Computed properties of Hf4AuZnC2 (P-6m2)

The starting structure is a calculated one from the Open Quantum Materials Database.

r2SCAN: meta-GGA DFT (our DFT code), gave the structure
HSE06: hybrid DFT (our DFT code), at the r2SCAN geometry
PBEsol: plane-wave DFT (our DFT code), relaxed for itself
PET-OMAD-S: machine-learned potential, relaxed for itself

Computing times, on virtual CPUs of a shared AMD EPYC server
Method | k-points | One run
r2SCAN (our DFT code) | 14×14×3 | 82 s on 1 CPU
r2SCAN (VASP) | 14×14×3 | not given
PBEsol (our DFT code) | 14×14×3 | 60 s on 1 CPU
r2SCAN+SOC (our DFT code) | 14×14×3 | 2 min on 2 CPUs
HSE06 (our DFT code) | 13×13×3 | 66 s on 12 CPUs
HSE12s (our DFT code) | 13×13×3 | 56 s on 12 CPUs
PET-OMAD-S | n/a | under 1 s on 1 CPU
One run is the wall time to compute the 8-atom cell from scratch, at fixed geometry with those k-points, plus any analysis of its bands, orbitals and charges, which differs between methods.

The formation energy's elemental references include diamond-cubic C. HSE06 tends to make a metal's bands too wide and its moments too large, so a GGA is often nearer to measurement. The density of states is a broadened average over interpolated bands, and can be 20% or more from the value at the Fermi level itself.

The crystal is hexagonal (P-6m2). Its primitive cell in POSCAR format:
Hf4AuZnC2
1.0
3.2705 0 0
-1.6353 2.8324 0
0 0 14.1026
C Zn Hf Au
2 1 4 1
Direct
0.6667 0.3333 0.2498
0.6667 0.3333 0.7502
0.3333 0.6667 0.5
0 0 0.3387
0 0 0.6613
0.3333 0.6667 0.1583
0.3333 0.6667 0.8417
0 0 0

Property | r2SCAN | HSE06 | PBEsol | PET-OMAD-S
Formation energy (eV/atom) | −0.722 | n/a | −0.656 | −0.693
Volume per atom (Å³) | 16.33 | n/a | 15.97 | 15.94
Bulk modulus (GPa) | n/a | n/a | 149 | 139
Density of states at E_F (states/eV per atom) | 0.52 | 0.41 | 0.60 | n/a
Shear modulus (GPa) | n/a | n/a | 76 | 66
Debye temperature from elasticity (K) | n/a | n/a | 319 | 297
Highest phonon at Γ (cm⁻¹) | n/a | n/a | 576 | 587

It has no band gap in r2SCAN. It has none in HSE06 or HSE12s either.

At 0 K, PBEsol finds no imaginary vibration at the zone centre.